Relaxed structures: HfZrSi2O8

A uniaxial stress strained HfZrSi2O8 along [100]. Positive strain is tensile. The atoms and the rest of the lattice relaxed, so that the only stress is the imposed one.

HfZrSi2O8 (I-4m2), relaxed in PBE (VASP):
{"group": "I-4m2", "cell": {"a": 6.649, "c": 6.018}, "sites": [["Hf", "2a", 0, 0, 0], ["O", "8i", 0, 0.1834, 0.318], ["O", "8i", 0, 0.3147, 0.9299], ["Si", "2b", 0, 0, 0.5], ["Si", "2d", 0, 0.5, 0.75], ["Zr", "2c", 0, 0.5, 0.25]]}

HfZrSi2O8 (I-4m2), -1.2% uniaxial strain along [100], relaxed in PBE (VASP):
{"group": "Imm2", "cell": {"a": 6.569, "b": 6.653, "c": 6.041}, "sites": [["Hf", "2a", 0, 0, 0.9992], ["O", "4c", 0.1841, 0, 0.6813], ["O", "4c", 0.186, 0.5, 0.5707], ["O", "4d", 0, 0.1836, 0.3183], ["O", "4d", 0, 0.3144, 0.9297], ["Si", "2a", 0, 0, 0.4985], ["Si", "2b", 0, 0.5, 0.7515], ["Zr", "2b", 0, 0.5, 0.2509]]}

HfZrSi2O8 (I-4m2), -1.2% uniaxial strain along [100], relaxed in PBEsol (SIESTA):
{"group": "Imm2", "cell": {"a": 6.51, "b": 6.594, "c": 6.003}, "sites": [["Hf", "2a", 0, 0, 0.9992], ["O", "4c", 0.1845, 0, 0.6833], ["O", "4c", 0.1863, 0.5, 0.5686], ["O", "4d", 0, 0.1842, 0.3161], ["O", "4d", 0, 0.3139, 0.9319], ["Si", "2a", 0, 0, 0.4984], ["Si", "2b", 0, 0.5, 0.7516], ["Zr", "2b", 0, 0.5, 0.2509]]}

HfZrSi2O8 (I-4m2), +1.2% uniaxial strain along [100], relaxed in PBE (VASP):
{"group": "Imm2", "cell": {"a": 6.645, "b": 6.729, "c": 5.997}, "sites": [["Hf", "2a", 0, 0, 0.9995], ["O", "4c", 0.1831, 0, 0.6823], ["O", "4c", 0.185, 0.5, 0.5698], ["O", "4d", 0, 0.1825, 0.3174], ["O", "4d", 0, 0.3155, 0.9305], ["Si", "2a", 0, 0, 0.4987], ["Si", "2b", 0, 0.5, 0.7513], ["Zr", "2b", 0, 0.5, 0.2506]]}

HfZrSi2O8 (I-4m2), +1.2% uniaxial strain along [100], relaxed in PBEsol (SIESTA):
{"group": "Imm2", "cell": {"a": 6.584, "b": 6.668, "c": 5.961}, "sites": [["Hf", "2a", 0, 0, 0.9993], ["O", "4c", 0.1838, 0, 0.6841], ["O", "4c", 0.1856, 0.5, 0.5679], ["O", "4d", 0, 0.1833, 0.3155], ["O", "4d", 0, 0.3148, 0.9325], ["Si", "2a", 0, 0, 0.4985], ["Si", "2b", 0, 0.5, 0.7515], ["Zr", "2b", 0, 0.5, 0.2507]]}

HfZrSi2O8 (I-4m2), +2.4% uniaxial strain along [100], relaxed in PBE (VASP):
{"group": "Imm2", "cell": {"a": 6.643, "b": 6.808, "c": 5.977}, "sites": [["Hf", "2a", 0, 0, 0.9992], ["O", "4c", 0.1828, 0, 0.6826], ["O", "4c", 0.1847, 0.5, 0.5694], ["O", "4d", 0, 0.1816, 0.3168], ["O", "4d", 0, 0.3165, 0.931], ["Si", "2a", 0, 0, 0.4975], ["Si", "2b", 0, 0.5, 0.7525], ["Zr", "2b", 0, 0.5, 0.2509]]}

HfZrSi2O8 (I-4m2), +2.4% uniaxial strain along [100], relaxed in PBEsol (SIESTA):
{"group": "Imm2", "cell": {"a": 6.581, "b": 6.747, "c": 5.942}, "sites": [["Hf", "2a", 0, 0, 0.9989], ["O", "4c", 0.1835, 0, 0.6843], ["O", "4c", 0.1854, 0.5, 0.5678], ["O", "4d", 0, 0.1826, 0.3149], ["O", "4d", 0, 0.3155, 0.933], ["Si", "2a", 0, 0, 0.4971], ["Si", "2b", 0, 0.5, 0.7528], ["Zr", "2b", 0, 0.5, 0.2512]]}

HfZrSi2O8 (I-4m2), +2.4% uniaxial strain along [100], other dimensions held, relaxed in PBE (VASP):
{"group": "Imm2", "cell": {"a": 6.649, "b": 6.808, "c": 6.018}, "sites": [["Hf", "2a", 0, 0, 0.9993], ["O", "4c", 0.1827, 0, 0.6825], ["O", "4c", 0.1846, 0.5, 0.5695], ["O", "4d", 0, 0.1814, 0.317], ["O", "4d", 0, 0.3167, 0.9309], ["Si", "2a", 0, 0, 0.4976], ["Si", "2b", 0, 0.5, 0.7524], ["Zr", "2b", 0, 0.5, 0.2509]]}

HfZrSi2O8 (I-4m2), +2.4% uniaxial strain along [100], other dimensions held, relaxed in PBEsol (SIESTA):
{"group": "Imm2", "cell": {"a": 6.589, "b": 6.747, "c": 5.981}, "sites": [["Hf", "2a", 0, 0, 0.9989], ["O", "4c", 0.1833, 0, 0.6843], ["O", "4c", 0.1852, 0.5, 0.5678], ["O", "4d", 0, 0.1823, 0.3149], ["O", "4d", 0, 0.3157, 0.933], ["Si", "2a", 0, 0, 0.4973], ["Si", "2b", 0, 0.5, 0.7527], ["Zr", "2b", 0, 0.5, 0.2512]]}
